Crystal record: CoNiF5 (C2/c)

The starting structure is that of MnCrF5 (C2/c), with Cr replaced by Ni, and Mn replaced by Co.

Method
VASP relaxed the atoms and the lattice in PBE+U, with PBE PAW potentials (F, Co, Ni_pv), a 520 eV cutoff, Gaussian smearing of 0.05 eV, U = 3.32 eV on Co d, U = 6.2 eV on Ni d and 5×5×4 k-points along the computed cell's own vectors. r2SCAN was run once at that geometry, with no U, from the same starting spins. The spins are collinear and spin–orbit coupling is left out, so no moment has an orbital part. An atom's moment is the part within a sphere round it, so the atoms' moments needn't add up to the cell's. In a test, such moments on V to Ni lay typically 0.2 to 0.4 μB from measured ordered moments. In a test, a search of spin orders like the one below ended with antiparallel spins for three in four known antiferromagnets, and with parallel ones for seven in eight ferromagnets.

Computing times, on virtual CPUs of a shared Intel Xeon server
Method | k-points | Work | Runs | Total CPU time
PBE+U (VASP) | 5×5×4 | 1 cell of 14 atoms, relaxed | 16 | 64 h
r2SCAN (VASP) | 5×5×4 | 1 cell of 14 atoms, fixed geometry | 1 | 2.2 h
A total includes any relaxation, mostly from another method's geometry, and further runs for band edges, spin states, other properties or references, whose cells and meshes can differ.

A machine-learned potential finds that the relaxed structure, once disturbed, distorts and gains about 7 meV per atom or more. The PBE+U formation energy is against the pure elements, each relaxed by the same method but with no U on Co or Ni. It includes the fitted corrections of Wang et al. (2021) that the Materials Project uses: −0.462 eV for each F, −1.638 eV for each Co and −2.541 eV for each Ni. In a test on known compounds, such values lay typically 0.05 eV per atom from measured enthalpies, and over 0.18 in one case of ten. It doesn't show whether the crystal is stable against other compounds.

Structure
The crystal is monoclinic, C2/c (No. 15), with a = 8.451 Å, b = 6.261 Å, c = 7.353 Å, β = 115.6°. These and the sites are of the conventional cell, and the computed one has 14 atoms.

Element | Site | Position | Spin moment in PBE+U (μB) | Spin moment in r2SCAN (μB)
F | 8f | 0.2650, 0.0496, 0.1457 | 0.16 | 0.16
F | 4e | 0, 0.1239, 3/4 | 0.00 | −0.03
F | 8f | 0.0199, 0.3085, 0.4461 | 0.10 | 0.09
Co | 4e | 0, 0.5214, 1/4 | 3.23 | 3.16
Ni | 4a | 0, 0, 0 | −1.81 | −1.68

Results
Net spin moment of the 14-atom cell: PBE+U gives 4.00 μB, r2SCAN gives 4.00 μB
Formation energy: PBE+U gives −2.207 eV/atom
Volume: PBE+U gives 12.53 Å³ per atom

In PBE+U the state given has antiparallel spins that don't cancel, and a gap at the computed k-points. Its spins started with sizes of 4 μB on Co and 3 μB on Ni. The crystal was first relaxed from a start with parallel spins, and two other patterns of signs were then tried at that geometry. The lower lay 63 meV per atom of Co or Ni below the first state, so it was relaxed in its turn and is the one given. The first had parallel spins, with a net moment of 12.00 μB for this cell. An order that wasn't tried may lie lower. The same was done from low starting moments on Co and Ni, which ended 84 meV per atom higher, with up to 2.0 μB on Co or Ni. The relaxation kept the symmetry of the atoms and their starting spins. Any distortions of under 0.02 Å were then averaged out.